Relaxed structures: Ga7N3As3Sb

A uniaxial stress strained Ga7N3As3Sb along [100]. Positive strain is tensile. Indices refer to the conventional cell of the ordered crystal (Imm2). The atoms and the rest of the lattice relaxed, so that the only stress is the imposed one.

Ga7N3As3Sb (Imm2), relaxed in r2SCAN (VASP):
{"group": "Imm2", "cell": {"a": 3.666, "b": 3.725, "c": 36.843}, "sites": [["As", "2a", 0, 0, 0.1287], ["As", "2a", 0, 0, 0.292], ["As", "2a", 0, 0, 0.7103], ["Ga", "2b", 0, 0.5, 0.037], ["Ga", "2b", 0, 0.5, 0.169], ["Ga", "2b", 0, 0.5, 0.3328], ["Ga", "2b", 0, 0.5, 0.4865], ["Ga", "2b", 0, 0.5, 0.5875], ["Ga", "2b", 0, 0.5, 0.751], ["Ga", "2b", 0, 0.5, 0.8843], ["N", "2a", 0, 0, 0.0127], ["N", "2a", 0, 0, 0.5609], ["N", "2a", 0, 0, 0.8603], ["Sb", "2a", 0, 0, 0.4368]]}

Ga7N3As3Sb (Imm2), relaxed in SOGGA11 (VASP):
{"group": "Imm2", "cell": {"a": 3.67, "b": 3.728, "c": 36.723}, "sites": [["As", "2b", 0, 0.5, 0.127], ["As", "2b", 0, 0.5, 0.2931], ["As", "2b", 0, 0.5, 0.7099], ["Ga", "2a", 0, 0, 0.0369], ["Ga", "2a", 0, 0, 0.168], ["Ga", "2a", 0, 0, 0.3346], ["Ga", "2a", 0, 0, 0.4885], ["Ga", "2a", 0, 0, 0.585], ["Ga", "2a", 0, 0, 0.7513], ["Ga", "2a", 0, 0, 0.8836], ["N", "2b", 0, 0.5, 0.0139], ["N", "2b", 0, 0.5, 0.5596], ["N", "2b", 0, 0.5, 0.8611], ["Sb", "2b", 0, 0.5, 0.4374]]}

Ga7N3As3Sb (Imm2), -1% uniaxial strain along [100], relaxed in r2SCAN (VASP):
{"group": "Imm2", "cell": {"a": 3.63, "b": 3.733, "c": 36.938}, "sites": [["As", "2a", 0, 0, 0.1289], ["As", "2a", 0, 0, 0.2922], ["As", "2a", 0, 0, 0.7105], ["Ga", "2b", 0, 0.5, 0.0369], ["Ga", "2b", 0, 0.5, 0.169], ["Ga", "2b", 0, 0.5, 0.3328], ["Ga", "2b", 0, 0.5, 0.4861], ["Ga", "2b", 0, 0.5, 0.5875], ["Ga", "2b", 0, 0.5, 0.7509], ["Ga", "2b", 0, 0.5, 0.8843], ["N", "2a", 0, 0, 0.0126], ["N", "2a", 0, 0, 0.5611], ["N", "2a", 0, 0, 0.8604], ["Sb", "2a", 0, 0, 0.4369]]}

Ga7N3As3Sb (Imm2), -1% uniaxial strain along [100], relaxed in PBEsol (VASP):
{"group": "Imm2", "cell": {"a": 3.618, "b": 3.721, "c": 36.939}, "sites": [["As", "2a", 0, 0, 0.1287], ["As", "2a", 0, 0, 0.2925], ["As", "2a", 0, 0, 0.7105], ["Ga", "2b", 0, 0.5, 0.0367], ["Ga", "2b", 0, 0.5, 0.1689], ["Ga", "2b", 0, 0.5, 0.3332], ["Ga", "2b", 0, 0.5, 0.4863], ["Ga", "2b", 0, 0.5, 0.5871], ["Ga", "2b", 0, 0.5, 0.751], ["Ga", "2b", 0, 0.5, 0.8842], ["N", "2a", 0, 0, 0.0126], ["N", "2a", 0, 0, 0.5607], ["N", "2a", 0, 0, 0.8607], ["Sb", "2a", 0, 0, 0.4368]]}

Ga7N3As3Sb (Imm2), -1% uniaxial strain along [100], relaxed in SOGGA11 (VASP):
{"group": "Imm2", "cell": {"a": 3.646, "b": 3.708, "c": 37.08}, "sites": [["As", "2a", 0, 0, 0.1274], ["As", "2a", 0, 0, 0.2927], ["As", "2a", 0, 0, 0.7099], ["Ga", "2b", 0, 0.5, 0.0373], ["Ga", "2b", 0, 0.5, 0.1681], ["Ga", "2b", 0, 0.5, 0.3341], ["Ga", "2b", 0, 0.5, 0.4889], ["Ga", "2b", 0, 0.5, 0.5857], ["Ga", "2b", 0, 0.5, 0.751], ["Ga", "2b", 0, 0.5, 0.8831], ["N", "2a", 0, 0, 0.0138], ["N", "2a", 0, 0, 0.5602], ["N", "2a", 0, 0, 0.8608], ["Sb", "2a", 0, 0, 0.4371]]}

Ga7N3As3Sb (Imm2), +1% uniaxial strain along [100], relaxed in r2SCAN (VASP):
{"group": "Imm2", "cell": {"a": 3.704, "b": 3.722, "c": 36.678}, "sites": [["As", "2b", 0, 0.5, 0.1284], ["As", "2b", 0, 0.5, 0.292], ["As", "2b", 0, 0.5, 0.7101], ["Ga", "2a", 0, 0, 0.037], ["Ga", "2a", 0, 0, 0.1691], ["Ga", "2a", 0, 0, 0.333], ["Ga", "2a", 0, 0, 0.4868], ["Ga", "2a", 0, 0, 0.5874], ["Ga", "2a", 0, 0, 0.7511], ["Ga", "2a", 0, 0, 0.8844], ["N", "2b", 0, 0.5, 0.0128], ["N", "2b", 0, 0.5, 0.5607], ["N", "2b", 0, 0.5, 0.8604], ["Sb", "2b", 0, 0.5, 0.4368]]}

Ga7N3As3Sb (Imm2), +1% uniaxial strain along [100], relaxed in PBEsol (VASP):
{"group": "Imm2", "cell": {"a": 3.686, "b": 3.691, "c": 36.87}, "sites": [["As", "2a", 0, 0, 0.2899], ["As", "2a", 0, 0, 0.708], ["As", "2a", 0, 0, 0.8717], ["Ga", "2b", 0, 0.5, 0.0124], ["Ga", "2b", 0, 0.5, 0.1668], ["Ga", "2b", 0, 0.5, 0.3309], ["Ga", "2b", 0, 0.5, 0.4627], ["Ga", "2b", 0, 0.5, 0.616], ["Ga", "2b", 0, 0.5, 0.7488], ["Ga", "2b", 0, 0.5, 0.9126], ["N", "2a", 0, 0, 0.1397], ["N", "2a", 0, 0, 0.4393], ["N", "2a", 0, 0, 0.9873], ["Sb", "2a", 0, 0, 0.5638]]}

Ga7N3As3Sb (Imm2), +1% uniaxial strain along [100], relaxed in SOGGA11 (VASP):
{"group": "Imm2", "cell": {"a": 3.686, "b": 3.719, "c": 36.812}, "sites": [["As", "2b", 0, 0.5, 0.2905], ["As", "2b", 0, 0.5, 0.7075], ["As", "2b", 0, 0.5, 0.8732], ["Ga", "2a", 0, 0, 0.0103], ["Ga", "2a", 0, 0, 0.1655], ["Ga", "2a", 0, 0, 0.3317], ["Ga", "2a", 0, 0, 0.4625], ["Ga", "2a", 0, 0, 0.6165], ["Ga", "2a", 0, 0, 0.7486], ["Ga", "2a", 0, 0, 0.9144], ["N", "2b", 0, 0.5, 0.1395], ["N", "2b", 0, 0.5, 0.4404], ["N", "2b", 0, 0.5, 0.9863], ["Sb", "2b", 0, 0.5, 0.5633]]}

Ga7N3As3Sb (Imm2), +2% uniaxial strain along [100], relaxed in r2SCAN (VASP):
{"group": "Imm2", "cell": {"a": 3.684, "b": 3.74, "c": 36.664}, "sites": [["As", "2b", 0, 0.5, 0.29], ["As", "2b", 0, 0.5, 0.7081], ["As", "2b", 0, 0.5, 0.8718], ["Ga", "2a", 0, 0, 0.0131], ["Ga", "2a", 0, 0, 0.1666], ["Ga", "2a", 0, 0, 0.3306], ["Ga", "2a", 0, 0, 0.463], ["Ga", "2a", 0, 0, 0.6148], ["Ga", "2a", 0, 0, 0.7485], ["Ga", "2a", 0, 0, 0.9124], ["N", "2b", 0, 0.5, 0.1398], ["N", "2b", 0, 0.5, 0.4396], ["N", "2b", 0, 0.5, 0.9876], ["Sb", "2b", 0, 0.5, 0.5642]]}

Ga7N3As3Sb (Imm2), +2% uniaxial strain along [100], relaxed in PBEsol (VASP):
{"group": "Imm2", "cell": {"a": 3.671, "b": 3.728, "c": 36.775}, "sites": [["As", "2b", 0, 0.5, 0.2901], ["As", "2b", 0, 0.5, 0.7082], ["As", "2b", 0, 0.5, 0.8719], ["Ga", "2a", 0, 0, 0.012], ["Ga", "2a", 0, 0, 0.1667], ["Ga", "2a", 0, 0, 0.3308], ["Ga", "2a", 0, 0, 0.4626], ["Ga", "2a", 0, 0, 0.6158], ["Ga", "2a", 0, 0, 0.7487], ["Ga", "2a", 0, 0, 0.9126], ["N", "2b", 0, 0.5, 0.1399], ["N", "2b", 0, 0.5, 0.4395], ["N", "2b", 0, 0.5, 0.9873], ["Sb", "2b", 0, 0.5, 0.564]]}

Ga7N3As3Sb (Imm2), +2% uniaxial strain along [100], relaxed in SOGGA11 (VASP):
{"group": "Imm2", "cell": {"a": 3.681, "b": 3.756, "c": 36.595}, "sites": [["As", "2a", 0, 0, 0.2906], ["As", "2a", 0, 0, 0.7076], ["As", "2a", 0, 0, 0.8735], ["Ga", "2b", 0, 0.5, 0.01], ["Ga", "2b", 0, 0.5, 0.1651], ["Ga", "2b", 0, 0.5, 0.3316], ["Ga", "2b", 0, 0.5, 0.4625], ["Ga", "2b", 0, 0.5, 0.6162], ["Ga", "2b", 0, 0.5, 0.7484], ["Ga", "2b", 0, 0.5, 0.9146], ["N", "2a", 0, 0, 0.1395], ["N", "2a", 0, 0, 0.4408], ["N", "2a", 0, 0, 0.9862], ["Sb", "2a", 0, 0, 0.5633]]}

Ga7N3As3Sb (Imm2), +2% uniaxial strain along [100], other dimensions held, relaxed in r2SCAN (VASP):
{"group": "Imm2", "cell": {"a": 3.725, "b": 3.74, "c": 36.828}, "sites": [["As", "2a", 0, 0, 0.29], ["As", "2a", 0, 0, 0.7082], ["As", "2a", 0, 0, 0.8716], ["Ga", "2b", 0, 0.5, 0.013], ["Ga", "2b", 0, 0.5, 0.167], ["Ga", "2b", 0, 0.5, 0.3308], ["Ga", "2b", 0, 0.5, 0.4629], ["Ga", "2b", 0, 0.5, 0.6154], ["Ga", "2b", 0, 0.5, 0.7488], ["Ga", "2b", 0, 0.5, 0.9124], ["N", "2a", 0, 0, 0.1398], ["N", "2a", 0, 0, 0.4394], ["N", "2a", 0, 0, 0.9872], ["Sb", "2a", 0, 0, 0.5636]]}

Ga7N3As3Sb (Imm2), +2% uniaxial strain along [100], other dimensions held, relaxed in PBEsol (VASP):
{"group": "Imm2", "cell": {"a": 3.718, "b": 3.728, "c": 36.775}, "sites": [["As", "2b", 0, 0.5, 0.29], ["As", "2b", 0, 0.5, 0.7081], ["As", "2b", 0, 0.5, 0.8719], ["Ga", "2a", 0, 0, 0.0121], ["Ga", "2a", 0, 0, 0.1668], ["Ga", "2a", 0, 0, 0.331], ["Ga", "2a", 0, 0, 0.4626], ["Ga", "2a", 0, 0, 0.616], ["Ga", "2a", 0, 0, 0.7488], ["Ga", "2a", 0, 0, 0.9128], ["N", "2b", 0, 0.5, 0.1398], ["N", "2b", 0, 0.5, 0.4395], ["N", "2b", 0, 0.5, 0.987], ["Sb", "2b", 0, 0.5, 0.5637]]}

Ga7N3As3Sb (Imm2), +2% uniaxial strain along [100], other dimensions held, relaxed in SOGGA11 (VASP):
{"group": "Imm2", "cell": {"a": 3.693, "b": 3.756, "c": 37.016}, "sites": [["As", "2a", 0, 0, 0.2906], ["As", "2a", 0, 0, 0.7077], ["As", "2a", 0, 0, 0.8732], ["Ga", "2b", 0, 0.5, 0.0101], ["Ga", "2b", 0, 0.5, 0.1655], ["Ga", "2b", 0, 0.5, 0.3316], ["Ga", "2b", 0, 0.5, 0.4623], ["Ga", "2b", 0, 0.5, 0.6164], ["Ga", "2b", 0, 0.5, 0.7486], ["Ga", "2b", 0, 0.5, 0.9143], ["N", "2a", 0, 0, 0.1397], ["N", "2a", 0, 0, 0.4404], ["N", "2a", 0, 0, 0.9862], ["Sb", "2a", 0, 0, 0.5633]]}
